Relaxed structures: AgRhS2

In AgRhS2, every Ag atom was replaced by K or Au. Each began in the structure of AgRhS2, and the atoms and the lattice relaxed within its symmetry.

AgRhS2 (R-3m), relaxed in LDA (GPAW):
{"group": "R-3m", "cell": {"a": 3.482, "c": 20.969}, "sites": [["Ag", "3a", 0, 0, 0], ["Rh", "3b", 0, 0, 0.5], ["S", "6c", 0, 0, 0.1105]]}

KRhS2 (R-3m), unstable to distortion according to a learned potential, relaxed in PBEsol (VASP):
{"group": "R-3m", "cell": {"a": 3.636, "c": 24.226}, "sites": [["K", "3a", 0, 0, 0], ["Rh", "3b", 0, 0, 0.5], ["S", "6c", 0, 0, 0.1205]]}

KRhS2 (R-3m), unstable to distortion according to a learned potential, relaxed in r2SCAN (VASP):
{"group": "R-3m", "cell": {"a": 3.649, "c": 24.51}, "sites": [["K", "3a", 0, 0, 0], ["Rh", "3b", 0, 0, 0.5], ["S", "6c", 0, 0, 0.1193]]}

AuRhS2 (R-3m), relaxed in LDA (GPAW):
{"group": "R-3m", "cell": {"a": 3.49, "c": 20.717}, "sites": [["Au", "3a", 0, 0, 0], ["Rh", "3b", 0, 0, 0.5], ["S", "6c", 0, 0, 0.1104]]}

KRhS2 (R-3m), held on the lattice of AgRhS2, relaxed in HSE06 (VASP):
{"group": "R-3m", "cell": {"a": 3.541, "c": 21.314}, "sites": [["K", "3a", 0, 0, 0], ["Rh", "3b", 0, 0, 0.5], ["S", "6c", 0, 0, 0.1189]]}

KRhS2 (R-3m), held on the lattice of AgRhS2, relaxed in PBEsol (VASP):
{"group": "R-3m", "cell": {"a": 3.508, "c": 21.137}, "sites": [["K", "3a", 0, 0, 0], ["Rh", "3b", 0, 0, 0.5], ["S", "6c", 0, 0, 0.1187]]}

KRhS2 (R-3m), held on the lattice of AgRhS2, relaxed in r2SCAN (VASP):
{"group": "R-3m", "cell": {"a": 3.533, "c": 21.413}, "sites": [["K", "3a", 0, 0, 0], ["Rh", "3b", 0, 0, 0.5], ["S", "6c", 0, 0, 0.1182]]}
